Tetragonal Cs2SnGeI6 from first principles

The starting structure is that of CsSnI3 (P4/mbm), with 1/2 of the Sn replaced by Ge in one ordered arrangement.

How was it computed?
PBE: plane-wave DFT (GPAW), gave the structure
HSE06: hybrid DFT (VASP), at the PBE geometry
SevenNet-l3i5: machine-learned potential, relaxed for itself

Computing times, on virtual CPUs of a shared server
Method | k-points | One run
PBE (GPAW) | 3×3×4 | 2.5 min on 2 CPUs
LAK (VASP) | 3×3×4 | not given
HSE06 (VASP) | 2×2×2 | not given
SevenNet-l3i5 | n/a | under 1 s on 1 CPU
One run is the wall time to compute the 10-atom cell from scratch, at fixed geometry with those k-points, plus any analysis of its bands, orbitals and charges, which differs between methods.

A machine-learned potential finds that this structure, once disturbed, distorts and gains at least 12 meV per atom. Spin-orbit coupling is left out of the properties listed below, though the crystal holds I. The formation energy's elemental references include the I2 molecule.

Where are the atoms?
The crystal is tetragonal (P4/m). Its primitive cell in extended XYZ format, in Å:
10
Lattice="0 8.5974 0 0 0 8.5974 6.246 0 0" pbc="T T T"
Ge 3.123 0 0
Sn 3.123 4.299 4.299
I 3.123 6.852 6.157
I 3.123 6.157 1.745
I 0 4.299 4.299
I 0 0 0
I 3.123 1.745 2.44
I 3.123 2.44 6.852
Cs 0 0 4.299
Cs 0 4.299 0

What does the calculation predict?
Property | Method and value
Band gap (eV) | PBE gives 0.50, HSE06 gives 1.00
Formation energy (eV/atom) | PBE gives −1.022, SevenNet-l3i5 gives −1.000
Volume per atom (Å³) | PBE gives 46.17, SevenNet-l3i5 gives 46.11
Bulk modulus (GPa) | SevenNet-l3i5 gives 13
Harmonic-mean electron mass (m_e) | PBE gives 0.126
Harmonic-mean hole mass (m_e) | PBE gives 0.08

In PBE the gap is direct; the valence edge is mainly I p and Sn s; the conduction edge is mainly Ge p and Sn p.

What is known of its stability?
At 0 K, SevenNet-l3i5 finds it unstable, with imaginary vibration at the zone centre (down to 110i cm⁻¹).